Relaxed structures: Ga2AsBi

Biaxial strain was applied to Ga2AsBi in the (110) plane. Positive strain is tensile. Indices refer to the conventional cell of the ordered crystal (P-4m2). The atoms and the rest of the lattice relaxed, so that the only stress is the imposed one.

Ga2AsBi (P-4m2), -0.75% biaxial strain in the (110) plane, relaxed in PBE (VASP):
{"group": "C222", "cell": {"a": 6.042, "b": 6.126, "c": 6.095}, "sites": [["As", "2a", 0, 0, 0], ["Bi", "2c", 0, 0.5, 0.5], ["Ga", "4k", 0.25, 0.25, 0.7747]]}

Ga2AsBi (P-4m2), -1.5% biaxial strain in the (110) plane, relaxed in PBE (VASP):
{"group": "C222", "cell": {"a": 5.996, "b": 6.168, "c": 6.049}, "sites": [["As", "2a", 0, 0, 0], ["Bi", "2c", 0, 0.5, 0.5], ["Ga", "4k", 0.25, 0.25, 0.7746]]}

Ga2AsBi (P-4m2), -2.25% biaxial strain in the (110) plane, relaxed in PBE (VASP):
{"group": "C222", "cell": {"a": 5.951, "b": 6.209, "c": 6.003}, "sites": [["As", "2a", 0, 0, 0], ["Bi", "2c", 0, 0.5, 0.5], ["Ga", "4k", 0.25, 0.25, 0.7747]]}

Ga2AsBi (P-4m2), -2.25% biaxial strain in the (110) plane, other dimensions held, relaxed in PBE (VASP):
{"group": "C222", "cell": {"a": 5.951, "b": 6.088, "c": 6.003}, "sites": [["As", "2a", 0, 0, 0], ["Bi", "2c", 0, 0.5, 0.5], ["Ga", "4k", 0.25, 0.25, 0.7749]]}
